Relaxed structures: InSe

Sheets with different numbers of (0001) layers were taken from layered InSe, stacked as in the bulk. Each sheet stands free in vacuum, and its atoms and in-plane lattice relaxed.

InSe (P-6m2), relaxed in PBE+D3(BJ) (Quantum ESPRESSO):
{"group": "P-6m2", "cell": {"a": 4.037, "c": 16.55}, "sites": [["In", "2g", 0, 0, 0.4157], ["In", "2h", "1/3", "2/3", 0.0843], ["Se", "2h", "1/3", "2/3", 0.3382], ["Se", "2i", "2/3", "1/3", 0.1619]]}
